Relaxed structures: CoIr3Ga4

In CoIr3Ga4, every Co atom was replaced by Mn, Fe or Ni. Each began in the structure of CoIr3Ga4, and the atoms and the lattice relaxed within its symmetry.

CoIr3Ga4 (Im-3m), spin-polarized, relaxed in r2SCAN (VASP):
{"group": "Im-3m", "cell": {"a": 6.004}, "sites": [["Co", "2a", 0, 0, 0], ["Ga", "8c", 0.25, 0.25, 0.25], ["Ir", "6b", 0, 0, 0.5]]}

CoIr3Ga4 (Im-3m), spin-polarized, relaxed in PBEsol (VASP):
{"group": "Im-3m", "cell": {"a": 5.978}, "sites": [["Co", "2a", 0, 0, 0], ["Ga", "8c", 0.25, 0.25, 0.25], ["Ir", "6b", 0, 0, 0.5]]}

CoIr3Ga4 (Im-3m), spin-polarized, relaxed in BEEF-vdW (VASP):
{"group": "Im-3m", "cell": {"a": 6.07}, "sites": [["Co", "2a", 0, 0, 0], ["Ga", "8c", 0.25, 0.25, 0.25], ["Ir", "6b", 0, 0, 0.5]]}

MnIr3Ga4 (Im-3m), spin-polarized, not the ground state, relaxed in PBEsol (VASP):
{"group": "Im-3m", "cell": {"a": 5.99}, "sites": [["Ga", "8c", 0.25, 0.25, 0.25], ["Ir", "6b", 0, 0, 0.5], ["Mn", "2a", 0, 0, 0]]}

MnIr3Ga4 (Im-3m), spin-polarized, not the ground state, relaxed in BEEF-vdW (VASP):
{"group": "Im-3m", "cell": {"a": 6.082}, "sites": [["Ga", "8c", 0.25, 0.25, 0.25], ["Ir", "6b", 0, 0, 0.5], ["Mn", "2a", 0, 0, 0]]}

FeIr3Ga4 (Im-3m), relaxed in PBEsol (VASP):
{"group": "Im-3m", "cell": {"a": 5.97}, "sites": [["Fe", "2a", 0, 0, 0], ["Ga", "8c", 0.25, 0.25, 0.25], ["Ir", "6b", 0, 0, 0.5]]}

FeIr3Ga4 (Im-3m), relaxed in BEEF-vdW (VASP):
{"group": "Im-3m", "cell": {"a": 6.057}, "sites": [["Fe", "2a", 0, 0, 0], ["Ga", "8c", 0.25, 0.25, 0.25], ["Ir", "6b", 0, 0, 0.5]]}

NiIr3Ga4 (Im-3m), relaxed in PBEsol (VASP):
{"group": "Im-3m", "cell": {"a": 5.994}, "sites": [["Ga", "8c", 0.25, 0.25, 0.25], ["Ir", "6b", 0, 0, 0.5], ["Ni", "2a", 0, 0, 0]]}

NiIr3Ga4 (Im-3m), relaxed in BEEF-vdW (VASP):
{"group": "Im-3m", "cell": {"a": 6.087}, "sites": [["Ga", "8c", 0.25, 0.25, 0.25], ["Ir", "6b", 0, 0, 0.5], ["Ni", "2a", 0, 0, 0]]}
